WVGe2Si2 (Cm)

WVGe2Si2 was built from WMoGe2Si2 (Cm; itself made from MoSi2 by substitution) by replacing Mo by V.

Structure relaxed by r2SCAN in our DFT code. Relaxed separately: PBEsol (our DFT code).

Computing times, on virtual CPUs of a shared AMD EPYC server
Method | k-points | One run
r2SCAN (our DFT code) | 12×12×6 | 2.2 min on 1 CPU
PBEsol (our DFT code) | 12×12×6 | 62 s on 1 CPU
SCAN (VASP) | 12×12×6 | not given
HSE06 (our DFT code) | 10×10×5 | 2 min on 4 CPUs
HSE12s+SOC (our DFT code) | 10×10×5 | 4.7 min on 16 CPUs
PBEsol+DMFT (w2dynamics) | 12×12×6 | not given
One run is the wall time to compute the 6-atom cell from scratch, at fixed geometry with those k-points, plus any analysis of its bands, orbitals and charges, which differs between methods. DMFT's k-points and times are for primitive cells, which can have fewer atoms, and one run covers its bands and all the iterations of its loop.

The plasma energy is the unscreened one, from the bands' slopes on the Fermi surface, which was sampled on a fine grid of its own, and not on the k-mesh. It is not the plasmon's energy, which is shifted by transitions between bands. Among metals that have been measured, Drude fits to optical data mostly come within 10% of such values for simple and noble metals. They are up to about 40% lower for transition metals and their compounds, and lower still for strongly correlated ones. The mean over directions is a root mean square. Spin-orbit coupling can matter with W: in tests on metals with 5d elements, it lowered the plasma energy by 5% typically and 17% at most. The resistivity is only the part that phonons cause in a perfect, ordered crystal, by the Boltzmann equation with harmonic phonons and no thermal expansion. In tests, half of 74 compounds measured 1.1 to 2 times r2SCAN's value, or 1.2 to 2.1 times PBEsol's, in part from their defects. A quarter measured more, carbides often several times as much, and a few about a third less than was computed. Spin-orbit coupling is left out, and can matter with W: in tests with Ta, W, Re, Ir and Pt, leaving it out put the resistivity 4 to 36% low. The mean over directions is the inverse of the mean conductivity, and is near a polycrystal's value.

Monoclinic, Cm (No. 8), with a = 8.591 Å, b = 3.236 Å, c = 6.462 Å, β = 112.0°
Si 2a (0.661, 0, 0.319), 2a (0.338, 0, 0.171)
Ge 2a (0.666, 0, 0.846), 2a (0.335, 0, 0.667)
V 2a (0.000, 0, 0.006)
W 2a (0.999, 0, 0.491)

Property | Method and value
Formation energy (eV/atom) | r2SCAN gives −0.157, PBEsol gives −0.304
Volume per atom (Å³) | r2SCAN gives 13.88, PBEsol gives 13.77
Resistivity from phonons at 300 K (mean over directions), in μΩ cm | r2SCAN gives 18.6, PBEsol gives 17.2
Drude plasma energy (mean over directions), in eV | r2SCAN gives 3.71, PBEsol gives 3.63

It has no band gap in r2SCAN, and the states at the Fermi level are mainly V d and W d. It has none in HSE06 or HSE12s+SOC either. Dynamical mean-field theory (PBEsol+DMFT in w2dynamics; U = 4.9 eV and J = 0.64 eV on V d) describes the paramagnet at 600 K. Such results depend on U and J. The paramagnet is a Fermi liquid. It has a mass enhancement of 1.2 and no large unscreened d moment.

At 0 K, r2SCAN finds no imaginary vibration in a supercell of 192 atoms.